Relaxed structures: Ta2O5

In Ta2O5, every O atom was replaced by S or Se. Each began in the structure of Ta2O5, and the atoms and the lattice relaxed within its symmetry.

Ta2S5 (Cmmm), unstable to distortion according to a learned potential, relaxed in PBE (VASP):
{"group": "Cmmm", "cell": {"a": 4.908, "b": 14.812, "c": 4.763}, "sites": [["S", "2a", 0, 0, 0], ["S", "4i", 0, 0.3303, 0], ["S", "4j", 0, 0.1616, 0.5], ["Ta", "4i", 0, 0.1591, 0]]}

Ta2Se5 (Cmmm), unstable to distortion according to a learned potential, relaxed in PBE (VASP):
{"group": "Cmmm", "cell": {"a": 5.165, "b": 15.589, "c": 5.006}, "sites": [["Se", "2a", 0, 0, 0], ["Se", "4i", 0, 0.33, 0], ["Se", "4j", 0, 0.1623, 0.5], ["Ta", "4i", 0, 0.159, 0]]}
